Computed properties of Sn5GeSi10 (P2)

The starting structure is that of Si (Fd-3m), with 5/16 of the Si replaced by Sn and 1/16 of the Si replaced by Ge in one ordered arrangement.

How was it computed?
r2SCAN: meta-GGA DFT (VASP), gave the structure
HSE06: hybrid DFT (VASP), at the r2SCAN geometry
PBEsol: plane-wave DFT (VASP), relaxed for itself

Computing times, on virtual CPUs of a shared Intel Xeon server
Method | k-points | One run
r2SCAN (VASP) | 5×3×5 | not given
r2SCAN (GPAW) | 5×3×5 | 12 min on 8 CPUs
PBEsol (VASP) | 5×3×5 | not given
mBJ (VASP) | 5×3×5 | not given
HSE06 (VASP) | 3×1×3 | not given
One run is the wall time to compute the 16-atom cell from scratch, at fixed geometry with those k-points, plus any analysis of its bands, orbitals and charges, which differs between methods.

Where are the atoms?
The crystal is monoclinic (P2). Its primitive cell in extended XYZ format, in Å:
16
Lattice="0 -0.0169 5.7799 11.6168 0 0 0 5.815 0.0017" pbc="T T T"
Si 4.192 2.899 2.891
Si 2.801 1.596 4.348
Si 10.183 2.899 2.891
Si 8.772 1.513 4.271
Si 11.594 4.194 4.347
Si 2.801 4.202 1.433
Si 7.468 2.907 0.001
Si 8.772 4.285 1.511
Si 1.385 2.907 0.001
Si 11.594 1.604 1.435
Ge 7.463 -0.008 2.89
Sn 5.883 4.287 4.283
Sn 1.387 -0.008 2.89
Sn 4.189 0 0
Sn 5.883 1.511 1.499
Sn 10.185 0 0

What does the calculation predict?
Property | Method and value
Band gap (eV) | r2SCAN gives 0.15, HSE06 gives 0.48, PBEsol gives 0.00
Formation energy (eV/atom) | r2SCAN gives 0.135, PBEsol gives 0.121
Volume per atom (Å³) | r2SCAN gives 24.40, PBEsol gives 24.22

The r2SCAN gap is so narrow that the bands may be crossed or inverted. Local-orbital LDA in the program CP2K has no result, as its relaxation didn't settle in 14 steps.

What is known of its stability?
At 0 K, the machine-learned potential PET-MAD-S 1.6 finds no imaginary vibration in a supercell of 64 atoms. In r2SCAN it is unstable against its elements.